Crystal record: MgCd3Hg2Se6 (P3m1)

This crystal was modelled from MgCd3Hg2Te6 (P3m1; itself made from CdTe by substitution) by replacing Te by Se.

Our DFT code relaxed the cell in HSE06, with our DFT code's soft PAW datasets, plane waves to 420 eV, Gaussian smearing of 0.02 eV. A copy was also relaxed with r2SCAN (our DFT code) and r2SCAN+D3(BJ)-ATM+SOC (our DFT code).

Computing times, on virtual CPUs of a shared AMD EPYC server
Method | k-points | One run
HSE06 (our DFT code) | 7×7×1 | 70 s on 4 CPUs
r2SCAN (our DFT code) | 7×7×1 | 60 s on 1 CPU
r2SCAN+D3(BJ)-ATM+SOC (our DFT code) | 7×7×1 | 57 s on 4 CPUs
HISS+SOC (our DFT code) | 4×4×1 | 2.7 min on 8 CPUs
One run is the wall time to compute the 12-atom cell from scratch, at fixed geometry with those k-points, plus any analysis of its bands, orbitals and charges, which differs between methods. Semilocal runs correct the energies, forces and stresses of HISS+SOC (our DFT code) for a coarse k-mesh, and a single run's time leaves them out.

The crystal is trigonal (P3m1). Its primitive cell in fractional coordinates:
a, b, c = 4.337, 4.337, 21.174 Å; α, β, γ = 90°, 90°, 120°
Mg 0.3333 0.6667 0.6654
Cd 0.3333 0.6667 0.9971
Cd 0.6667 0.3333 0.5042
Cd 0.6667 0.3333 0.8296
Se 0.3333 0.6667 0.1233
Se 0.6667 0.3333 0.2927
Se 0.3333 0.6667 0.4624
Se 0.6667 0.3333 0.6302
Se 0.3333 0.6667 0.7876
Se 0.6667 0.3333 0.9555
Hg 0.6667 0.3333 0.1663
Hg 0.3333 0.6667 0.3358

At 0 K, HSE06 finds no imaginary vibration at the zone centre.

Band gap (eV): HSE06 gives 0.80, r2SCAN gives 0.38, r2SCAN+D3(BJ)-ATM+SOC gives 0.31
Formation energy (eV/atom): HSE06 gives −0.721, r2SCAN gives −0.706, r2SCAN+D3(BJ)-ATM+SOC gives −0.698
Volume per atom (Å³): HSE06 gives 28.74, r2SCAN gives 28.68, r2SCAN+D3(BJ)-ATM+SOC gives 28.20
Harmonic-mean electron mass (m_e): r2SCAN gives 0.058, r2SCAN+D3(BJ)-ATM+SOC gives 0.057

All-electron PBEsol in the program FLEUR disagrees on the band gap, giving 0.00 eV. Local-orbital LDA in the program CP2K disagrees on the band gap, giving 0.00 eV.